Trigonal CsKRb2Zr2F12 from first principles

CsKRb2Zr2F12 was modelled from CsRbZrF6 (P3m1; itself made from Rb2HfF6 by substitution) by rearranging the Rb and Cs atoms into a pattern of space group P-3m1, then replacing 50% of the Cs by K in an ordered pattern.

VASP relaxed the cell in r2SCAN, with PBE PAW potentials (F, K_sv, Rb_sv, Zr_sv, Cs_sv), a 520 eV cutoff, Gaussian smearing of 0.02 eV. That geometry also served for the hybrid HSE06@PBE (GPAW).

Computing times, on virtual CPUs of a shared server
Method | k-points | One run
r2SCAN (VASP) | 4×4×2 | not given
r2SCAN (GPAW) | 4×4×2 | 4.3 min on 8 CPUs
TPSS (Quantum ESPRESSO) | 4×4×2 | not given
HSE06@PBE (GPAW) | 2×2×1 | 52 s on 4 CPUs
One run is the wall time to compute the 18-atom cell from scratch, at fixed geometry with those k-points, plus any analysis of its bands, orbitals and charges, which differs between methods.

The crystal is trigonal (P3m1). Its primitive cell in POSCAR format:
CsKRb2Zr2F12
1.0
5.3309 0 -3.0778
-5.3309 0 -3.0778
0 9.5823 0
F Rb K Zr Cs
12 2 1 2 1
Direct
0.843 0.157 0.3947
0.8417 0.1583 0.8771
0.843 0.6859 0.3947
0.8417 0.6834 0.8771
0.3141 0.157 0.3947
0.3166 0.1583 0.8771
0.1585 0.8415 0.1083
0.1609 0.8391 0.6237
0.1585 0.317 0.1083
0.1609 0.3218 0.6237
0.683 0.8415 0.1083
0.6782 0.8391 0.6237
0.3333 0.6667 0.3461
0.6667 0.3333 0.6507
0.3333 0.6667 0.8385
0 0 0.9921
0 0 0.5122
0.6667 0.3333 0.1494

At 0 K, the machine-learned potential PET-MAD-S 1.6 finds no imaginary vibration in a supercell of 72 atoms.

Property | r2SCAN | HSE06@PBE
Band gap (eV) | 7.51 | 9.49
Formation energy (eV/atom) | −3.689 | n/a
Volume per atom (Å³) | 17.47 | n/a
Harmonic-mean electron mass (m_e) | 4.375 | n/a

In r2SCAN the gap is nearly direct in this ordered cell; the valence edge is mainly F p; the conduction edge is mainly Zr d. Local-orbital vdW-DF in the program SIESTA disagrees on the harmonic-mean electron mass, giving 5.958 m_e.